Relaxed structures: FeCoPtNi

Biaxial strain was applied to FeCoPtNi in the (100) plane. Positive strain is tensile. Indices refer to the conventional cell of the ordered crystal (P2/m). The atoms and the rest of the lattice relaxed, so that the only stress is the imposed one.

FeCoPtNi (P2/m), -1% biaxial strain in the (100) plane, spin-polarized, relaxed in PBEsol (VASP):
{"group": "P2/m", "cell": {"a": 4.357, "b": 2.607, "c": 4.365, "beta": 107.44}, "sites": [["Co", "1e", 0.5, 0.5, 0], ["Fe", "1g", 0.5, 0, 0.5], ["Ni", "1f", 0, 0.5, 0.5], ["Pt", "1a", 0, 0, 0]]}

FeCoPtNi (P2/m), +1% biaxial strain in the (100) plane, spin-polarized, relaxed in PBEsol (VASP):
{"group": "P2/m", "cell": {"a": 4.321, "b": 2.66, "c": 4.445, "beta": 107.97}, "sites": [["Co", "1f", 0, 0.5, 0.5], ["Fe", "1g", 0.5, 0, 0.5], ["Ni", "1e", 0.5, 0.5, 0], ["Pt", "1a", 0, 0, 0]]}

FeCoPtNi (P2/m), +2% biaxial strain in the (100) plane, spin-polarized, relaxed in PBEsol (VASP):
{"group": "P2/m", "cell": {"a": 4.3, "b": 2.686, "c": 4.489, "beta": 108.25}, "sites": [["Co", "1f", 0, 0.5, 0.5], ["Fe", "1g", 0.5, 0, 0.5], ["Ni", "1e", 0.5, 0.5, 0], ["Pt", "1a", 0, 0, 0]]}

FeCoPtNi (P2/m), +2% biaxial strain in the (100) plane, other dimensions held, spin-polarized, relaxed in PBEsol (VASP):
{"group": "P2/m", "cell": {"a": 4.351, "b": 2.686, "c": 4.489, "beta": 108.04}, "sites": [["Co", "1f", 0, 0.5, 0.5], ["Fe", "1g", 0.5, 0, 0.5], ["Ni", "1e", 0.5, 0.5, 0], ["Pt", "1a", 0, 0, 0]]}
